Relaxed structures: Al2Cu

Biaxial strain was applied to Al2Cu in the (111) plane. Positive strain is tensile. The atoms and the rest of the lattice relaxed, so that the only stress is the imposed one.

Al2Cu (Fm-3m), -0.5% biaxial strain in the (111) plane, relaxed in PBEsol (VASP):
{"group": "R-3m", "cell": {"a": 4.032, "c": 9.96}, "sites": [["Al", "6c", 0, 0, 0.2506], ["Cu", "3b", 0, 0, 0.5]]}

Al2Cu (Fm-3m), +0.5% biaxial strain in the (111) plane, relaxed in PBEsol (VASP):
{"group": "R-3m", "cell": {"a": 4.072, "c": 9.894}, "sites": [["Al", "6c", 0, 0, 0.2494], ["Cu", "3b", 0, 0, 0.5]]}

Al2Cu (Fm-3m), +1% biaxial strain in the (111) plane, relaxed in PBEsol (VASP):
{"group": "R-3m", "cell": {"a": 4.092, "c": 9.866}, "sites": [["Al", "6c", 0, 0, 0.2488], ["Cu", "3b", 0, 0, 0.5]]}

Al2Cu (Fm-3m), +1% biaxial strain in the (111) plane, other dimensions held, relaxed in PBEsol (VASP):
{"group": "R-3m", "cell": {"a": 4.092, "c": 9.925}, "sites": [["Al", "6c", 0, 0, 0.2493], ["Cu", "3b", 0, 0, 0.5]]}
